Trigonal PbSb2P2I2 from first principles

PbSb2P2I2 was derived from SnBi2P2I2 (R3m; itself made from MnBi2Te4 by substitution) by replacing Bi by Sb, then replacing Sn by Pb.

PBE: plane-wave DFT (VASP), gave the structure
PET-MAD-S 1.6: machine-learned potential, relaxed for itself

Computing times, on virtual CPUs of a shared server
Method | k-points | One run
PBE (VASP) | 11×11×11 | 3.5 min on 4 CPUs
LAK (VASP) | 11×11×11 | 5.5 min on 4 CPUs
PET-MAD-S 1.6 | n/a | under 1 s on 1 CPU
One run is the wall time to compute the 7-atom cell from scratch, at fixed geometry with those k-points, plus any analysis of its bands, orbitals and charges, which differs between methods.

A machine-learned potential finds that this structure, once disturbed, distorts and gains at least 89 meV per atom. The density of states is a broadened average over interpolated bands, and can be 20% or more from the value at the Fermi level itself. The formation energy's elemental references include the I2 molecule and orthorhombic P.

The crystal is trigonal (R3m). Its primitive cell in POSCAR format:
PbSb2P2I2
1.0
-1.9875 3.4425 0
1.9875 3.4425 0
1.9875 -1.1475 -14.9616
P Pb I Sb
2 1 2 2
Direct
0.7476 0.1262 0.6214
0.5592 0.7204 0.8388
0.9624 0.0188 0.9437
0.2967 0.8516 0.4451
0.428 0.286 0.142
0.8642 0.5679 0.2963
0.1419 0.4291 0.7128

Formation energy (eV/atom): PBE gives 0.094, PET-MAD-S 1.6 gives 0.077
Volume per atom (Å³): PBE gives 29.25, PET-MAD-S 1.6 gives 29.30
Density of states at E_F (states/eV per atom): PBE gives 0.58

It has no band gap in PBE, and the states at the Fermi level are mainly I p, Sb p and P p.

At 0 K, PET-MAD-S 1.6 finds it unstable, with imaginary vibration at the zone centre (down to 45i cm⁻¹). In PBE it is unstable against its elements.